Relaxed structures from a DFT study of interstitial W in SiC (F-43m)

They can include metastable forms and reference structures, such as a clean host or a free molecule. Learned potentials proposed many of the starting structures, and made any amorphous part.

A periodic cell (C36Si36W, charge +3, atomic moments summing to 0.6 μB), relaxed in r2SCAN:
73
Lattice="0 -4.3567 8.7134 8.7134 0 4.3567 -4.3567 8.7134 0" pbc="T T T"
C 1.104 1.09 1.081
C -1.081 3.237 1.109
Si 2.186 0.005 2.167
Si 0.014 2.166 2.18
Si -2.159 4.329 2.2
Si 2.166 4.329 2.187
Si 0.049 6.53 2.204
C 1.093 -1.068 3.232
C -1.077 1.065 3.244
C 3.271 1.079 3.254
C 1.088 3.247 3.274
C -1.077 5.438 3.272
C 3.22 5.428 3.299
C 1.106 7.633 3.279
Si 0.007 -0.011 4.341
Si 2.206 2.17 4.336
Si 0.06 4.388 4.335
Si -2.167 6.587 4.302
Si 4.36 0.004 4.351
Si 8.633 0.089 4.395
Si 6.52 2.175 4.382
Si 4.362 4.358 4.362
Si 2.166 6.554 4.377
C 3.282 -1.095 5.432
C 1.13 1.052 5.41
C 3.266 3.264 5.432
C -3.309 5.545 5.357
C 3.274 7.624 5.439
C 5.44 1.083 5.452
C -1.028 3.321 5.468
C 5.445 5.4 5.491
C 1.096 5.453 5.46
Si -0.014 -2.155 6.534
Si 4.383 -2.153 6.522
Si 2.201 -0.038 6.53
Si 6.525 -0.011 6.519
Si 4.337 2.167 6.515
Si 2.202 4.364 6.52
Si -2.178 4.702 6.457
Si 4.366 6.547 6.529
Si 0.223 2.114 6.562
W -2.27 2.293 6.693
C -3.472 3.497 7.486
C 1.124 -1.131 7.621
C 5.456 -1.082 7.621
C 3.265 1.079 7.623
C 1.117 3.279 7.621
C 5.418 3.268 7.616
C -1.058 5.494 7.641
C 3.27 5.454 7.598
C -0.93 0.941 7.655
Si 6.495 2.137 8.533
Si 2.19 -2.177 8.733
Si 6.531 -2.195 8.688
Si 4.314 -0.057 8.688
Si 2.159 2.161 8.693
Si 0.009 4.353 8.704
Si 4.337 4.379 8.689
Si 0.077 -0.089 8.763
Si -1.948 1.951 8.974
C 3.181 3.315 9.741
C 5.43 -3.254 9.782
C 3.258 -1.094 9.82
C 7.627 -1.105 9.769
C 5.407 1.021 9.809
C 1.113 1.072 9.814
C -1.034 3.272 9.837
Si 4.035 2.176 10.833
Si 4.344 -2.195 10.888
Si 6.546 -0.193 10.912
Si 2.136 4.396 10.888
C 7.588 -3.228 11.967
C 5.424 -1.116 12.005

A periodic cell (C36Si36W, charge +3, atomic moments summing to 1.8 μB), relaxed in r2SCAN:
73
Lattice="0 -4.3567 8.7134 8.7134 0 4.3567 -4.3567 8.7134 0" pbc="T T T"
C 1.106 1.093 1.084
C -1.085 3.245 1.109
Si 2.18 0.016 2.19
Si 0.016 2.168 2.181
Si -2.164 4.334 2.205
Si 2.171 4.323 2.178
Si 0.052 6.535 2.212
C 1.088 -1.07 3.249
C -1.072 1.062 3.239
C 3.272 1.084 3.262
C 1.099 3.246 3.261
C 3.22 5.414 3.294
C -1.081 5.451 3.264
C 1.109 7.635 3.281
Si 2.204 2.175 4.339
Si 0.057 4.384 4.306
Si -2.168 6.58 4.316
Si 0.002 -0.004 4.35
Si 4.36 0.005 4.355
Si 8.634 0.085 4.414
Si 6.521 2.173 4.381
Si 4.356 4.354 4.361
Si 2.17 6.547 4.37
C 3.28 -1.094 5.433
C 1.122 1.064 5.419
C -1.046 3.304 5.367
C 3.264 3.268 5.435
C 1.096 5.444 5.441
C -3.295 5.516 5.388
C 3.27 7.621 5.445
C 5.442 1.083 5.452
C 5.43 5.41 5.5
Si -2.115 4.661 6.448
Si -0.007 -2.165 6.538
Si 4.389 -2.156 6.511
Si 2.195 -0.027 6.524
Si 6.524 -0.011 6.525
Si 0.196 2.164 6.534
Si 4.336 2.17 6.513
Si 2.2 4.371 6.519
Si 4.351 6.55 6.551
W -2.274 2.261 6.68
C 1.112 -1.115 7.619
C 5.459 -1.097 7.61
C 3.255 1.083 7.611
C 1.111 3.289 7.622
C 5.413 3.273 7.604
C -3.395 3.436 7.608
C 3.268 5.449 7.612
C -1.044 5.498 7.637
C -0.977 0.975 7.679
Si 6.52 2.163 8.522
Si 2.191 -2.176 8.723
Si 6.528 -2.197 8.693
Si 4.321 -0.054 8.655
Si 2.161 2.166 8.691
Si 0.012 4.362 8.708
Si 4.344 4.37 8.698
Si 0.07 -0.076 8.767
Si -2.018 2.029 9.022
C 5.395 1.034 9.719
C 5.436 -3.258 9.793
C 3.265 -1.094 9.803
C 7.627 -1.11 9.779
C 1.109 1.081 9.814
C 3.203 3.302 9.762
C -1.038 3.289 9.855
Si 4.064 2.104 10.8
Si 4.339 -2.196 10.884
Si 6.532 -0.197 10.908
Si 2.149 4.386 10.892
C 7.6 -3.239 11.973
C 5.417 -1.121 12.002

A periodic cell (C36Si36W, charge +3, atomic moments summing to 0.8 μB), relaxed in r2SCAN:
73
Lattice="0 -4.3567 8.7134 8.7134 0 4.3567 -4.3567 8.7134 0" pbc="T T T"
Si -0.026 0.074 0.041
C 1.11 1.107 1.108
C -1.073 3.26 1.105
Si 2.193 0.055 2.225
Si 0.01 2.176 2.197
Si -2.132 4.326 2.225
Si 2.15 4.315 2.164
Si 0.102 6.558 2.283
C 1.115 -1.065 3.267
C -1.087 1.095 3.273
C 3.281 1.126 3.298
C 1.087 3.271 3.282
C 3.228 5.447 3.252
C -1.064 5.46 3.284
C 1.141 7.67 3.314
Si 0.023 0.024 4.339
Si -2.17 2.201 4.336
Si 4.363 0.029 4.382
Si 2.16 2.175 4.368
Si 6.547 2.185 4.381
Si 0.015 4.366 4.368
Si -2.161 6.561 4.355
Si 2.183 6.576 4.394
Si 4.283 4.226 4.452
C 3.274 -1.074 5.446
C -1.1 3.271 5.438
C -3.265 5.464 5.422
C 1.095 5.463 5.443
C 1.078 1.097 5.453
C 5.452 1.111 5.459
C 3.222 3.243 5.504
C 5.489 5.448 5.498
C 3.291 7.643 5.453
Si 0.03 -2.184 6.536
Si 4.363 -2.158 6.526
Si 2.173 0.001 6.524
Si 6.539 0.018 6.541
Si 0.001 2.209 6.506
Si -2.136 4.425 6.49
Si 2.16 4.395 6.543
Si 4.362 2.167 6.56
Si 4.367 6.588 6.557
C 1.101 -1.092 7.622
C 5.45 -1.076 7.611
C 3.246 1.095 7.621
C 1.04 3.305 7.59
C 5.44 3.275 7.631
C -3.267 3.459 7.616
C -1.075 5.47 7.626
C 3.274 5.479 7.595
C -1.041 1.084 7.651
Si 2.086 2.197 8.62
Si 2.183 -2.179 8.711
Si 6.537 -2.167 8.683
Si 0.038 -0.047 8.739
Si 4.322 -0.038 8.671
Si 0.031 4.421 8.711
Si 4.364 4.409 8.67
Si -1.719 2.05 9.163
C 3.13 3.389 9.664
C 5.453 -3.21 9.802
C 3.26 -1.088 9.799
C 7.678 -1.116 9.752
C 1.093 1.102 9.808
C 5.414 1.081 9.759
C -0.938 3.389 9.946
Si 3.911 2.048 10.449
Si 6.619 -0.137 10.81
Si 4.34 -2.161 10.887
Si 2.153 4.422 10.9
C 7.622 -3.236 11.975
C 5.45 -1.069 11.991
W 5.451 1.536 11.984

A periodic cell (C36Si36W, charge +3, atomic moments summing to 0.4 μB), relaxed in r2SCAN:
73
Lattice="0 -4.3567 8.7134 8.7134 0 4.3567 -4.3567 8.7134 0" pbc="T T T"
C 1.111 1.059 1.073
C -1.104 3.265 1.071
Si 0.059 2.216 2.082
Si -2.181 4.364 2.146
Si 2.206 -0.022 2.154
Si 0.016 6.515 2.173
C -1.09 1.064 2.984
C 1.209 -1.232 3.18
C 1.101 3.237 3.245
C 3.252 1.061 3.268
C -1.05 5.375 3.255
C 3.262 5.424 3.26
C 1.083 7.607 3.267
Si 4.347 -0.021 4.343
Si 2.192 2.18 4.326
Si 0.054 4.334 4.327
Si -2.087 6.435 4.346
Si 2.168 6.512 4.34
Si 6.529 2.147 4.376
Si 4.329 4.345 4.373
Si 4.35 8.703 4.367
Si 0.495 -0.526 4.624
W -1.091 1.085 4.8
C 3.278 -1.118 5.441
C 5.417 1.078 5.437
C 3.235 3.257 5.442
C -3.27 5.435 5.438
C 1.089 5.427 5.437
C 5.438 5.431 5.422
C 3.264 7.593 5.427
C 1.094 1.092 5.469
C -1.046 3.248 5.471
Si 6.464 -0.079 6.442
Si 4.318 2.169 6.509
Si 2.176 4.365 6.529
Si -0.002 6.504 6.529
Si 4.347 6.507 6.504
Si 0.021 -2.205 6.589
Si 2.21 -0.055 6.581
Si -2.206 4.355 6.584
Si 0.077 2.231 6.691
C 5.309 3.383 7.533
C 5.423 -1.096 7.613
C -1.092 1.082 7.634
C 3.269 1.087 7.634
C -3.272 3.256 7.649
C -1.081 5.424 7.623
C 3.224 5.494 7.617
C 1.094 -1.108 7.653
C 1.134 3.296 7.676
Si 2.198 -2.201 8.717
Si 6.475 -2.182 8.698
Si 0.013 -0.011 8.728
Si 4.338 -0.034 8.696
Si -2.191 2.183 8.735
Si 2.194 2.168 8.742
Si 0.004 4.358 8.739
Si 4.258 4.432 8.708
Si 6.033 2.683 8.975
C 5.438 -3.268 9.816
C 3.275 -1.105 9.801
C 7.579 -1.094 9.828
C 1.097 1.076 9.799
C 5.439 1.062 9.821
C -1.071 3.245 9.794
C 3.257 3.271 9.811
Si 4.338 -2.203 10.896
Si 2.19 -0.012 10.875
Si 4.324 2.206 10.941
Si 2.162 4.352 10.904
Si 6.455 -0.073 11.043
C 7.617 -3.28 11.989
C 5.397 -1.143 12.03

A periodic cell (C72Si72W, charge +4), relaxed in r2SCAN:
145
Lattice="-8.7134 -6.535 6.535 -8.7134 -6.535 -6.535 8.7134 -6.535 6.535" pbc="T T T"
Si -6.542 -6.524 -4.342
C -5.446 -9.802 -3.256
C -7.625 -7.626 -3.262
C -5.452 -5.435 -3.265
Si -13.07 -10.885 -2.17
Si -10.893 -8.729 -2.168
Si -6.536 -8.709 -2.183
Si -8.705 -6.542 -2.168
Si -4.357 -6.51 -2.188
C -14.158 -11.971 -1.074
C -9.799 -11.977 -1.08
C -11.979 -9.808 -1.079
C -7.641 -9.789 -1.095
C -3.251 -9.816 -1.096
C -9.821 -7.619 -1.096
C -5.46 -7.601 -1.097
C -3.267 -5.443 -1.083
Si -6.597 -10.958 -0.096
Si -4.295 -8.646 -0.097
Si 0.005 -13.062 0.018
Si -13.079 -13.04 0.041
Si -10.894 -10.896 0.008
Si -2.133 -10.89 -0.026
Si -8.759 -8.715 -0.025
Si 0.002 -8.709 0.008
Si -6.535 -6.482 -0.028
Si -2.169 -6.52 -0.003
Si -4.355 -4.351 -0.001
Si -0.019 -4.357 0.038
Si -2.181 -2.194 0.003
C -5.446 -9.802 0.832
C -3.123 -12.128 1.002
C -7.769 -7.476 1.003
C -9.796 -14.156 1.106
C -5.44 -14.16 1.098
C -14.164 -14.148 1.103
C -11.977 -11.973 1.106
C -7.621 -11.98 1.092
C 1.085 -11.976 1.1
C -9.798 -9.796 1.1
C -1.095 -9.808 1.1
C -3.271 -7.625 1.091
C 1.084 -7.632 1.106
C -5.453 -5.444 1.097
C -1.096 -5.448 1.106
C -3.268 -3.271 1.095
C 1.104 -3.289 1.102
C -1.035 -1.149 1.078
Si -13.08 -15.235 2.196
Si -8.709 -15.249 2.186
Si -2.07 -13.185 2.179
Si -10.895 -13.07 2.188
Si -6.555 -13.099 2.156
Si -13.072 -10.886 2.188
Si -8.739 -10.914 2.159
Si 0.008 -10.886 2.187
Si -10.901 -8.717 2.187
Si -2.153 -8.69 2.158
Si 2.18 -8.718 2.188
Si -4.337 -6.504 2.155
Si 0.002 -6.534 2.188
Si -2.184 -4.355 2.187
Si 2.187 -4.37 2.197
Si 0.026 -2.209 2.193
Si -3.871 -11.379 2.381
Si -7.021 -8.225 2.383
W -5.446 -9.8 2.667
C -9.801 -16.332 3.271
C -5.447 -16.337 3.277
C -11.983 -14.154 3.279
C -7.617 -14.154 3.277
C -3.263 -14.167 3.27
C -9.795 -11.979 3.275
C -5.436 -11.975 3.285
C -1.088 -11.992 3.27
C -11.975 -9.807 3.272
C -7.617 -9.792 3.287
C -3.275 -9.812 3.286
C 1.083 -9.797 3.271
C -9.804 -7.613 3.27
C -5.456 -7.627 3.284
C -1.097 -7.625 3.275
C 3.273 -7.635 3.271
C 1.091 -5.451 3.281
C -3.276 -5.45 3.278
C -1.092 -3.272 3.272
Si 2.178 -6.559 4.348
Si -8.714 -17.41 4.366
Si -6.536 -15.254 4.365
Si -10.881 -15.242 4.35
Si -8.731 -13.091 4.356
Si -4.322 -13.118 4.423
Si -10.897 -10.896 4.358
Si -2.135 -10.93 4.421
Si 2.176 -10.877 4.354
Si -8.757 -8.675 4.422
Si 0.005 -8.709 4.357
Si 4.359 -8.727 4.354
Si -6.571 -6.486 4.423
Si -2.161 -6.513 4.356
Si -0.011 -4.363 4.351
Si 4.357 -4.361 4.352
Si -6.595 -10.953 4.536
Si -4.298 -8.651 4.535
C 1.08 -11.96 5.436
C 5.454 -7.645 5.436
C 3.281 -5.468 5.439
C -7.627 -16.332 5.456
C -9.807 -14.162 5.455
C -5.448 -14.168 5.461
C -7.662 -12.027 5.498
C -3.27 -11.982 5.47
C -9.801 -9.816 5.452
C -5.446 -9.802 5.479
C -1.091 -9.788 5.452
C 3.267 -9.803 5.452
C -7.622 -7.622 5.47
C -3.231 -7.578 5.497
C 1.088 -7.627 5.452
Si 0.002 -10.875 6.537
Si 2.177 -8.719 6.534
Si 4.356 -6.587 6.507
Si -0.009 -6.549 6.532
Si -6.543 -17.413 6.553
Si -4.35 -15.262 6.553
Si -6.527 -13.099 6.576
Si -2.184 -13.078 6.553
Si -4.344 -10.907 6.583
Si -6.549 -8.698 6.583
Si -2.16 -8.713 6.573
C -5.446 -16.338 7.632
C -3.264 -14.164 7.635
C -5.442 -11.992 7.639
C -1.144 -11.921 7.612
C -3.283 -9.78 7.636
C 1.089 -9.798 7.63
Si -4.351 -13.081 8.729
Si -0.109 -12.955 8.714
Si -2.205 -10.861 8.727
Si 2.18 -10.878 8.717
Si 4.354 -8.726 8.717
C -3.267 -11.978 9.809
C 1.084 -11.973 9.804
Si -2.187 -13.063 10.902
C -1.071 -11.986 11.974

A periodic cell (C72Si72W, charge +2, atomic moments summing to 1.2 μB), relaxed in r2SCAN:
145
Lattice="-8.7134 -6.535 6.535 -8.7134 -6.535 -6.535 8.7134 -6.535 6.535" pbc="T T T"
Si -8.709 -8.71 -4.344
Si -6.537 -6.534 -4.343
C -5.443 -9.808 -3.257
C -7.619 -7.627 -3.267
C -5.451 -5.444 -3.266
Si -4.36 -10.889 -2.171
Si -13.036 -10.847 -2.186
Si -10.876 -8.711 -2.179
Si -6.536 -8.716 -2.175
Si -8.704 -6.537 -2.178
Si -4.368 -6.537 -2.175
C -9.799 -11.976 -1.086
C -14.127 -11.913 -1.072
C -11.964 -9.786 -1.087
C -7.619 -9.809 -1.085
C -3.283 -9.784 -1.088
C -9.784 -7.634 -1.092
C -5.458 -7.62 -1.085
C -3.284 -5.46 -1.082
Si -13.067 -13.072 0.003
Si -4.357 -13.07 0.004
Si -10.895 -10.895 -0.003
Si -6.535 -10.909 -0.014
Si -2.211 -10.856 0.006
Si -8.719 -8.726 -0.011
Si -4.356 -8.698 -0.012
Si 0.003 -8.708 0.01
Si -6.537 -6.516 -0.01
Si -2.173 -6.533 -0.001
Si -4.357 -4.353 0
Si 0.006 -4.361 0.004
Si -2.203 -2.172 0.013
Si -0.108 -12.948 0.052
C -9.801 -14.152 1.093
C -11.986 -11.981 1.087
C -7.619 -11.995 1.08
C -3.268 -11.978 1.091
C 1.094 -11.967 1.093
C -9.806 -9.807 1.091
C -5.433 -9.815 1.073
C -1.086 -9.801 1.09
C -7.643 -7.606 1.077
C -3.261 -7.625 1.086
C 1.09 -7.631 1.105
C -5.449 -5.438 1.095
C -1.086 -5.444 1.088
C -3.27 -3.268 1.094
C -1.09 -1.09 1.087
C -14.094 -14.151 1.163
C 1.084 -3.334 1.164
Si -6.544 -8.713 2.045
Si -8.74 -10.943 2.146
Si -10.945 -8.724 2.136
Si -13.019 -15.261 2.231
Si -8.716 -15.239 2.174
Si -4.353 -15.244 2.176
Si -10.899 -13.075 2.178
Si -6.535 -13.093 2.162
Si -2.182 -13.067 2.187
Si -13.079 -10.895 2.177
Si -4.352 -10.898 2.175
Si 0.003 -10.879 2.192
Si -2.159 -8.707 2.168
Si 2.181 -8.712 2.193
Si -4.313 -6.504 2.151
Si 0.002 -6.537 2.184
Si 2.189 -4.412 2.232
Si -2.166 -4.348 2.176
C -5.424 -12.015 3.248
C -7.65 -9.858 3.214
C -3.236 -9.824 3.248
C -9.898 -7.588 3.206
C -5.402 -7.599 3.227
C -9.811 -16.314 3.268
C -5.442 -16.326 3.263
C -11.965 -14.152 3.294
C -7.625 -14.159 3.265
C -3.257 -14.167 3.265
C -9.812 -11.991 3.273
C -1.078 -11.987 3.265
C -11.988 -9.811 3.265
C 1.089 -9.799 3.275
C -1.091 -7.622 3.269
C 3.272 -7.632 3.281
C 1.089 -5.473 3.294
C -3.258 -5.434 3.271
C -1.081 -3.267 3.268
Si -9.021 -8.788 4.233
Si -6.488 -6.216 4.257
Si -8.744 -17.375 4.36
Si -10.89 -15.238 4.371
Si -6.537 -15.243 4.354
Si -8.726 -13.091 4.356
Si -4.333 -13.094 4.365
Si -6.514 -11.068 4.378
Si -10.933 -10.928 4.352
Si -2.156 -10.915 4.365
Si 2.179 -10.887 4.359
Si -4.182 -8.739 4.382
Si 0 -8.711 4.358
Si 4.354 -8.72 4.361
Si -2.158 -6.52 4.355
Si 2.182 -6.55 4.369
Si 0.005 -4.361 4.36
W -6.689 -8.565 4.622
C -7.858 -7.328 5.341
C -9.859 -18.455 5.437
C -7.626 -16.327 5.449
C -5.449 -14.161 5.442
C -3.227 -12.021 5.45
C 1.087 -11.974 5.445
C -1.091 -9.803 5.443
C 3.269 -9.805 5.448
C 1.088 -7.627 5.445
C 5.443 -7.623 5.448
C 3.273 -5.453 5.447
C -9.8 -14.162 5.457
C -7.638 -12.018 5.468
C -5.292 -9.956 5.48
C -9.861 -9.835 5.462
C -3.233 -7.609 5.468
Si -4.363 -15.246 6.527
Si -2.156 -13.094 6.534
Si -0.001 -10.885 6.53
Si 2.179 -8.706 6.522
Si 0 -6.543 6.526
Si -6.538 -17.391 6.552
Si -6.528 -13.096 6.559
Si -4.278 -10.973 6.587
Si -2.155 -8.722 6.556
Si -6.296 -8.953 6.849
C -5.445 -16.327 7.632
C -3.283 -14.161 7.605
C -5.438 -12.011 7.645
C -1.089 -11.979 7.621
C -3.241 -9.811 7.644
C 1.083 -9.775 7.599
C 3.273 -7.63 7.617
Si -4.355 -13.088 8.726
Si -0.015 -13.052 8.701
Si -2.165 -10.893 8.727
Si 2.179 -10.83 8.668
C 1.05 -11.876 9.738
C -3.28 -11.97 9.8
Si -2.222 -13.04 10.897

A periodic cell (C72Si72W), relaxed in r2SCAN:
145
Lattice="-8.7134 -6.535 6.535 -8.7134 -6.535 -6.535 8.7134 -6.535 6.535" pbc="T T T"
C -9.799 -7.622 -5.443
Si -8.708 -8.716 -4.343
Si -6.536 -6.528 -4.335
C -7.621 -7.627 -3.262
C -5.448 -5.444 -3.259
Si -13.031 -10.842 -2.193
Si -10.876 -8.707 -2.18
Si -6.539 -8.725 -2.172
Si -8.707 -6.534 -2.176
Si -4.37 -6.549 -2.174
C -14.104 -11.883 -1.072
C -11.964 -9.78 -1.097
C -7.625 -9.816 -1.087
C -3.277 -9.794 -1.091
C -9.786 -7.63 -1.093
C -5.461 -7.63 -1.086
C -3.29 -5.474 -1.088
Si -10.906 -10.899 -0.014
Si -6.54 -10.916 -0.008
Si -2.203 -10.867 0.005
Si -8.722 -8.73 -0.008
Si -4.355 -8.708 -0.007
Si 0.002 -8.71 0.007
Si -6.537 -6.523 -0.006
Si -2.168 -6.537 -0.008
Si -4.352 -4.355 -0.006
Si -2.184 -2.18 -0.003
Si -0.079 -12.923 0.099
C -11.992 -11.987 1.084
C -7.632 -12.024 1.053
C -3.267 -11.981 1.092
C 1.097 -11.925 1.141
C -9.822 -9.821 1.067
C -5.433 -9.82 1.07
C -1.087 -9.8 1.092
C -7.643 -7.611 1.069
C -3.252 -7.625 1.071
C 1.09 -7.632 1.103
C -5.445 -5.433 1.08
C -1.082 -5.445 1.083
C -3.261 -3.267 1.088
C -14.112 -14.156 1.163
C 1.085 -3.333 1.17
Si -8.742 -10.958 2.123
Si -10.935 -8.731 2.134
Si -6.562 -8.728 2.066
Si -4.327 -6.524 2.145
Si -13.036 -15.268 2.223
Si -10.909 -13.087 2.173
Si -6.539 -13.084 2.161
Si -2.183 -13.068 2.187
Si -13.077 -10.898 2.176
Si -4.36 -10.897 2.181
Si 0.002 -10.861 2.211
Si -2.175 -8.71 2.168
Si 2.182 -8.708 2.194
Si -8.711 -6.538 2.186
Si -0.004 -6.54 2.182
Si -2.165 -4.353 2.171
Si 2.186 -4.41 2.226
C -7.648 -9.947 3.12
C -9.88 -7.62 3.211
C -5.369 -7.595 3.196
C -9.807 -16.324 3.268
C -5.44 -16.322 3.254
C -11.975 -14.166 3.289
C -7.626 -14.162 3.258
C -3.259 -14.165 3.265
C -9.825 -12.013 3.255
C -5.434 -12.008 3.256
C -1.083 -11.981 3.27
C -11.99 -9.816 3.26
C -3.249 -9.819 3.25
C 1.09 -9.787 3.287
C -1.098 -7.627 3.268
C 3.276 -7.632 3.281
C 1.087 -5.478 3.293
C -3.26 -5.433 3.258
C -1.083 -3.269 3.269
C 3.269 -3.283 3.283
Si -8.988 -8.924 4.152
Si -6.536 -15.243 4.349
Si -8.725 -13.088 4.347
Si -10.938 -10.945 4.344
Si -2.179 -6.526 4.349
Si -6.435 -6.242 4.256
Si -8.727 -17.391 4.356
Si -10.889 -15.245 4.366
Si -4.344 -13.084 4.36
Si -6.552 -11.008 4.367
Si -2.175 -10.908 4.363
Si 2.18 -10.885 4.362
Si -4.246 -8.727 4.376
Si -0.007 -8.711 4.362
Si 4.362 -8.722 4.358
Si 2.181 -6.552 4.368
Si -0.002 -4.368 4.36
Si 4.359 -4.365 4.363
W -6.79 -8.518 4.591
C -9.837 -18.472 5.444
C -7.623 -16.328 5.449
C -9.797 -14.167 5.449
C -5.451 -14.162 5.44
C 1.089 -11.973 5.444
C -9.882 -9.87 5.449
C -1.098 -9.806 5.444
C 3.274 -9.802 5.446
C 1.086 -7.635 5.439
C 5.449 -7.627 5.447
C -1.096 -5.451 5.441
C 3.273 -5.458 5.446
C -7.641 -12.021 5.463
C -3.235 -12.021 5.451
C -5.301 -9.928 5.468
C -3.253 -7.61 5.463
C -7.659 -7.234 5.553
Si -4.361 -15.243 6.524
Si -2.158 -13.09 6.537
Si -8.7 -10.888 6.522
Si -0.005 -10.889 6.533
Si -2.18 -8.726 6.547
Si 2.18 -8.707 6.521
Si -0.008 -6.557 6.515
Si -4.368 -6.537 6.534
Si 4.361 -6.537 6.536
Si -6.531 -17.389 6.554
Si -6.532 -13.089 6.55
Si -4.307 -10.954 6.56
Si -6.354 -8.911 6.796
C -5.442 -16.321 7.635
C -3.283 -14.163 7.605
C -5.439 -12.01 7.645
C -1.082 -11.986 7.629
C -3.253 -9.82 7.645
C 1.084 -9.779 7.597
C -1.099 -7.63 7.619
C 3.273 -7.63 7.615
Si -4.351 -13.086 8.724
Si -2.167 -10.899 8.724
Si 2.183 -10.84 8.669
Si -0.005 -8.708 8.704
Si 4.365 -8.709 8.705
C 1.072 -11.885 9.747
C -3.266 -11.983 9.806
Si -2.191 -13.067 10.896

A periodic cell (C72Si72W, charge +1, atomic moments summing to 0.6 μB), relaxed in r2SCAN:
145
Lattice="-8.7134 -6.535 6.535 -8.7134 -6.535 -6.535 8.7134 -6.535 6.535" pbc="T T T"
Si -8.708 -8.711 -4.346
Si -6.537 -6.521 -4.331
C -7.621 -7.626 -3.264
C -5.447 -5.441 -3.258
Si -13.028 -10.835 -2.19
Si -10.871 -8.706 -2.182
Si -6.539 -8.722 -2.174
Si -8.705 -6.532 -2.177
Si -4.371 -6.546 -2.173
C -14.098 -11.877 -1.069
C -11.959 -9.776 -1.095
C -7.624 -9.815 -1.088
C -3.28 -9.79 -1.09
C -9.783 -7.627 -1.093
C -5.462 -7.628 -1.086
C -3.291 -5.474 -1.083
Si -13.074 -13.065 0.002
Si -10.901 -10.896 -0.014
Si -6.539 -10.916 -0.013
Si -2.205 -10.862 0.004
Si -8.721 -8.728 -0.012
Si -4.359 -8.707 -0.01
Si 0.002 -8.71 0.01
Si -6.539 -6.523 -0.006
Si -2.177 -6.539 0
Si -4.353 -4.356 -0.001
Si -2.183 -2.176 -0.001
Si -0.078 -12.908 0.092
C -11.987 -11.982 1.086
C -7.631 -12.019 1.056
C -3.265 -11.98 1.089
C 1.099 -11.921 1.142
C -9.817 -9.816 1.07
C -5.434 -9.821 1.07
C -1.089 -9.798 1.093
C -7.641 -7.615 1.076
C -3.268 -7.628 1.086
C 1.09 -7.632 1.105
C -1.086 -5.45 1.088
C -5.45 -5.437 1.09
C -3.26 -3.267 1.088
C -1.076 -1.084 1.082
C -14.102 -14.145 1.171
C 1.082 -3.332 1.161
Si -8.747 -10.959 2.121
Si -10.939 -8.727 2.129
Si -6.55 -8.726 2.064
Si -13.028 -15.262 2.229
Si -10.906 -13.084 2.173
Si -6.54 -13.092 2.155
Si -2.177 -13.066 2.184
Si -13.076 -10.895 2.177
Si -4.354 -10.901 2.175
Si 0.002 -10.857 2.213
Si -2.172 -8.71 2.172
Si 2.183 -8.708 2.196
Si -4.337 -6.521 2.156
Si -0.002 -6.542 2.184
Si -2.169 -4.354 2.172
Si 2.187 -4.41 2.226
C -7.647 -9.937 3.143
C -5.426 -12.018 3.246
C -9.886 -7.61 3.204
C -5.406 -7.615 3.232
C -9.81 -16.32 3.265
C -5.439 -16.321 3.255
C -11.97 -14.16 3.293
C -7.628 -14.163 3.259
C -3.254 -14.165 3.261
C -9.82 -12.009 3.26
C -1.082 -11.98 3.269
C -11.986 -9.815 3.262
C -3.25 -9.82 3.253
C 1.091 -9.785 3.289
C -1.098 -7.626 3.269
C 3.277 -7.629 3.28
C 1.087 -5.475 3.291
C -3.267 -5.436 3.263
C -1.082 -3.268 3.265
C 3.269 -3.279 3.279
Si -9.021 -8.924 4.137
Si -6.536 -15.244 4.348
Si -10.939 -10.947 4.347
Si -6.463 -6.221 4.286
Si -8.732 -17.384 4.355
Si -10.89 -15.244 4.368
Si -8.73 -13.095 4.35
Si -4.337 -13.091 4.359
Si -6.538 -11.05 4.353
Si -2.17 -10.909 4.363
Si 2.181 -10.883 4.364
Si -4.245 -8.725 4.368
Si -0.005 -8.709 4.362
Si 4.361 -8.721 4.359
Si 2.182 -6.551 4.367
Si -2.177 -6.527 4.351
Si -0.001 -4.366 4.357
Si 4.358 -4.362 4.363
W -6.825 -8.541 4.629
C -9.843 -18.464 5.44
C -7.624 -16.327 5.449
C -5.449 -14.162 5.438
C -3.238 -12.017 5.449
C 1.089 -11.972 5.446
C -1.097 -9.804 5.443
C 3.274 -9.803 5.449
C 1.087 -7.631 5.439
C 5.451 -7.627 5.446
C 3.274 -5.457 5.445
C -1.096 -5.45 5.44
C -9.803 -14.167 5.456
C -7.639 -12.026 5.461
C -9.875 -9.872 5.455
C -5.324 -9.925 5.465
C -3.258 -7.613 5.461
C -7.646 -7.172 5.514
Si -4.36 -15.243 6.524
Si -2.158 -13.088 6.535
Si -8.708 -10.902 6.53
Si -0.004 -10.886 6.531
Si -2.175 -8.725 6.546
Si 2.18 -8.706 6.519
Si -0.008 -6.554 6.515
Si 4.361 -6.537 6.535
Si -6.53 -17.382 6.559
Si -6.531 -13.095 6.552
Si -4.305 -10.956 6.566
Si -6.327 -8.912 6.833
C -5.439 -16.319 7.637
C -3.284 -14.159 7.602
C -5.441 -12.008 7.641
C -1.083 -11.982 7.625
C -3.254 -9.816 7.64
C 1.084 -9.776 7.595
C -1.098 -7.626 7.618
C 3.275 -7.63 7.613
Si -4.351 -13.084 8.723
Si -0.002 -13.066 8.715
Si -2.167 -10.897 8.722
Si 2.18 -10.834 8.668
Si -0.006 -8.707 8.703
Si 4.366 -8.709 8.704
C 1.069 -11.88 9.743
C -3.268 -11.979 9.804
Si -2.196 -13.06 10.896
